Relaxed structures: ZrTi2N3

In ZrTi2N3, one Ti atom in 8 was replaced by Mn, Fe or Mo. All runs used one cell of 24 atoms, in which the atoms and the lattice relaxed.

Mn substituting for Ti in ZrTi2N3 (P-3m1), 1 in 8, spin-polarized, relaxed in PBE (VASP):
{"group": "P3m1", "cell": {"a": 6.208, "c": 7.556}, "sites": [["Mn", "1a", 0, 0, 0.6574], ["N", "1a", 0, 0, 0.1825], ["N", "1b", "1/3", "2/3", 0.8171], ["N", "1c", "2/3", "1/3", 0.5], ["N", "3d", 0.0007, 0.5003, 0.1823], ["N", "3d", 0.1703, 0.3405, 0.4977], ["N", "3d", 0.3415, 0.1708, 0.8214], ["Ti", "1b", "1/3", "2/3", 0.3319], ["Ti", "3d", 0.0001, 0.5001, 0.6587], ["Ti", "3d", 0.3318, 0.1659, 0.3431], ["Zr", "1c", "2/3", "1/3", 0.0079], ["Zr", "3d", 0.1665, 0.3329, 0.9978]]}

Fe substituting for Ti in ZrTi2N3 (P-3m1), 1 in 8, spin-polarized, relaxed in PBE (VASP):
{"group": "P3m1", "cell": {"a": 6.203, "c": 7.536}, "sites": [["Fe", "1a", 0, 0, 0.6573], ["N", "1a", 0, 0, 0.1824], ["N", "1b", "1/3", "2/3", 0.8172], ["N", "1c", "2/3", "1/3", 0.5], ["N", "3d", 0.001, 0.5005, 0.182], ["N", "3d", 0.1707, 0.3413, 0.4977], ["N", "3d", 0.3428, 0.1714, 0.8209], ["Ti", "1b", "1/3", "2/3", 0.3313], ["Ti", "3d", 0.3283, 0.1641, 0.3455], ["Ti", "3d", 0.5, 0, 0.6586], ["Zr", "1c", "2/3", "1/3", 0.0083], ["Zr", "3d", 0.1659, 0.3317, 0.9964]]}

Mo substituting for Ti in ZrTi2N3 (P-3m1), 1 in 8, relaxed in PBE (VASP):
{"group": "P3m1", "cell": {"a": 6.204, "c": 7.549}, "sites": [["Mo", "1a", 0, 0, 0.6594], ["N", "1a", 0, 0, 0.1828], ["N", "1b", "1/3", "2/3", 0.8173], ["N", "1c", "2/3", "1/3", 0.5004], ["N", "3d", 0.0005, 0.5003, 0.1817], ["N", "3d", 0.1707, 0.3414, 0.4978], ["N", "3d", 0.3422, 0.1711, 0.8191], ["Ti", "1b", "1/3", "2/3", 0.3352], ["Ti", "3d", 0.3288, 0.1644, 0.3454], ["Ti", "3d", 0.5002, 0.0004, 0.6584], ["Zr", "1c", "2/3", "1/3", 0.0047], ["Zr", "3d", 0.1658, 0.3317, 0.9977]]}
